Crystal record: Zr4NiCu (Cmmm)

This crystal was built from Zr4PtCu (Cmmm) by replacing Pt by Ni.

The DFT code relaxed the cell in r2SCAN, with the DFT code's soft PAW datasets, plane waves to 500 eV, Gaussian smearing of 0.1 eV. A copy was also relaxed with the hybrid HSE06.

Computing times, on virtual CPUs of a shared AMD EPYC server
Method | k-points | One run
r2SCAN | 9×9×8 | 93 s on 1 CPU
r2SCAN+rVV10 | 9×9×8 | 49 s on 1 CPU
HSE06 | 7×7×7 | 50 s on 6 CPUs
One run is the wall time to compute the 6-atom cell from scratch, at fixed geometry with those k-points, plus any analysis of its bands, orbitals and charges, which differs between methods.

The properties listed below are for a state with no moment on Ni. The plasma energy is the unscreened one, from the bands' slopes on the Fermi surface, which was sampled on a fine grid of its own, and not on the k-mesh. It is not the plasmon's energy, which is shifted by transitions between bands. Among metals that have been measured, Drude fits to optical data mostly come within 10% of such values for simple and noble metals. They are up to about 40% lower for transition metals and their compounds, and lower still for strongly correlated ones. The mean over directions is a root mean square. The product ρλ of resistivity and mean free path follows from the Fermi surface alone, which was sampled on a fine grid of its own, and not on the k-mesh. It assumes one mean free path λ for all electrons, and gives neither ρ nor λ by itself. The smaller it is, the less resistivity a thin film's or wire's surfaces add. As a guide to real films it is rough: among metals that have been measured, fits to resistivity against thickness match it for some, and are larger for most, at times tenfold. The mean over directions is a harmonic one. HSE06 tends to make a metal's bands too wide and its moments too large, so a GGA is often nearer to measurement.

Property | Method and value
Formation energy (eV/atom) | r2SCAN gives −0.184, HSE06 gives −0.178
Volume per atom (Å³) | r2SCAN gives 18.89, HSE06 gives 18.95
Drude plasma energy (mean over directions), in eV | r2SCAN gives 3.60
Resistivity times mean free path, ρλ (mean over directions), in 10⁻¹⁶ Ω m² | r2SCAN gives 15.4

It has no band gap in r2SCAN, and the states at the Fermi level are mainly Zr d and Ni d. It has none in HSE06 either.

At 0 K, PBEsol in a DFT program finds an imaginary vibration in a supercell of 162 atoms, which may only come from too few k-points.

The crystal is orthorhombic (Cmmm). Its primitive cell in POSCAR format:
Zr4NiCu
1.0
2.2698 -5.5111 0
2.2698 5.5111 0
0 0 4.5302
Cu Zr Ni
1 4 1
Direct
0.5 0.5 0.5
0.6519 0.3481 0
0.3481 0.6519 0
0.8472 0.1528 0.5
0.1528 0.8472 0.5
0 0 0